Crystal record: FeCSe3 (R-3c)

FeCSe3 was built from FeCO3 (R-3c) by replacing O by Se.

Method
Structure relaxed by PBEsol in the program VASP. Also run on that structure: r2SCAN (VASP).

Computing times, on virtual CPUs of a shared server
Method | k-points | One run
PBEsol (VASP) | 7×7×7 | 2.6 min on 6 CPUs
r2SCAN (VASP) | 7×7×7 | 5.9 min on 6 CPUs
One run is the wall time to compute the 10-atom cell from scratch, at fixed geometry with those k-points, plus any analysis of its bands, orbitals and charges, which differs between methods.

The density of states is a broadened average over interpolated bands, and can be 20% or more from the value at the Fermi level itself. The formation energy's elemental references include diamond-cubic C. Bulk FeCSe3 was computed with parallel spins. At its relaxed geometry under PBEsol, one antiparallel start ends about 75 meV per magnetic atom higher, and no other order was tried.

Structure
The crystal is trigonal (R-3c). Its primitive cell in extended XYZ format, in Å:
10
Lattice="2.8789 1.6621 5.5835 -2.8789 1.6621 5.5835 0 -3.3243 5.5835" pbc="T T T"
C 0 0 4.188
C 0 0 12.563
Se 0.933 -1.709 9.771
Se -1.946 0.047 9.771
Se -1.014 -1.662 6.979
Se 1.014 1.662 9.771
Se -0.933 1.709 6.979
Se 1.946 -0.047 6.979
Fe 0 0 0
Fe 0 0 8.375

Properties
Property | Method and value
Formation energy (eV/atom) | PBEsol gives 0.321
Spin moment per atom (μB) | PBEsol gives 0.30, r2SCAN gives 0.38
Volume per atom (Å³) | PBEsol gives 16.03
Density of states at E_F (states/eV per atom) | PBEsol gives 0.49, r2SCAN gives 0.28

It has no band gap in PBEsol, and the states at the Fermi level are mainly Fe d and Se p.

Stability
In PBEsol it is unstable against its elements.